Relaxed structures: Si3N4

A uniaxial stress strained Si3N4 along [0001]. Positive strain is tensile. The atoms and the rest of the lattice relaxed, so that the only stress is the imposed one.

Si3N4 (P63/m), -0.5% uniaxial strain along [0001], relaxed in PBE (VASP):
{"group": "P6_3/m", "cell": {"a": 7.668, "c": 2.911}, "sites": [["N", "2d", "1/3", "2/3", 0.75], ["N", "6h", 0.0303, 0.33, 0.25], ["Si", "6h", 0.175, 0.4063, 0.75]]}

Si3N4 (P63/m), -0.5% uniaxial strain along [0001], relaxed in r2SCAN (VASP):
{"group": "P6_3/m", "cell": {"a": 7.612, "c": 2.891}, "sites": [["N", "2d", "1/3", "2/3", 0.75], ["N", "6h", 0.0308, 0.3303, 0.25], ["Si", "6h", 0.1755, 0.4063, 0.75]]}

Si3N4 (P63/m), +0.5% uniaxial strain along [0001], relaxed in PBE (VASP):
{"group": "P6_3/m", "cell": {"a": 7.654, "c": 2.94}, "sites": [["N", "2d", "1/3", "2/3", 0.75], ["N", "6h", 0.0313, 0.33, 0.25], ["Si", "6h", 0.175, 0.4059, 0.75]]}

Si3N4 (P63/m), +0.5% uniaxial strain along [0001], relaxed in PBEsol (GPAW):
{"group": "P6_3/m", "cell": {"a": 7.643, "c": 2.934}, "sites": [["N", "2d", "1/3", "2/3", 0.75], ["N", "6h", 0.0299, 0.33, 0.25], ["Si", "6h", 0.1737, 0.4061, 0.75]]}

Si3N4 (P63/m), +0.5% uniaxial strain along [0001], relaxed in r2SCAN (VASP):
{"group": "P6_3/m", "cell": {"a": 7.599, "c": 2.92}, "sites": [["N", "2d", "1/3", "2/3", 0.75], ["N", "6h", 0.0317, 0.3303, 0.25], ["Si", "6h", 0.1754, 0.4058, 0.75]]}

Si3N4 (P63/m), +1% uniaxial strain along [0001], relaxed in PBE (VASP):
{"group": "P6_3/m", "cell": {"a": 7.647, "c": 2.955}, "sites": [["N", "2d", "1/3", "2/3", 0.75], ["N", "6h", 0.0318, 0.33, 0.25], ["Si", "6h", 0.1749, 0.4056, 0.75]]}

Si3N4 (P63/m), +1% uniaxial strain along [0001], relaxed in PBEsol (GPAW):
{"group": "P6_3/m", "cell": {"a": 7.635, "c": 2.949}, "sites": [["N", "2d", "1/3", "2/3", 0.75], ["N", "6h", 0.0304, 0.33, 0.25], ["Si", "6h", 0.1736, 0.4059, 0.75]]}

Si3N4 (P63/m), +1% uniaxial strain along [0001], other dimensions held, relaxed in PBE (VASP):
{"group": "P6_3/m", "cell": {"a": 7.661, "c": 2.955}, "sites": [["N", "2d", "1/3", "2/3", 0.75], ["N", "6h", 0.0319, 0.3301, 0.25], ["Si", "6h", 0.1752, 0.4057, 0.75]]}

Si3N4 (P63/m), +1% uniaxial strain along [0001], other dimensions held, relaxed in PBEsol (GPAW):
{"group": "P6_3/m", "cell": {"a": 7.65, "c": 2.949}, "sites": [["N", "2d", "1/3", "2/3", 0.75], ["N", "6h", 0.0305, 0.3301, 0.25], ["Si", "6h", 0.1739, 0.406, 0.75]]}

Si3N4 (P63/m), +1% uniaxial strain along [0001], other dimensions held, relaxed in r2SCAN (VASP):
{"group": "P6_3/m", "cell": {"a": 7.606, "c": 2.934}, "sites": [["N", "2d", "1/3", "2/3", 0.75], ["N", "6h", 0.0323, 0.3304, 0.25], ["Si", "6h", 0.1756, 0.4056, 0.75]]}
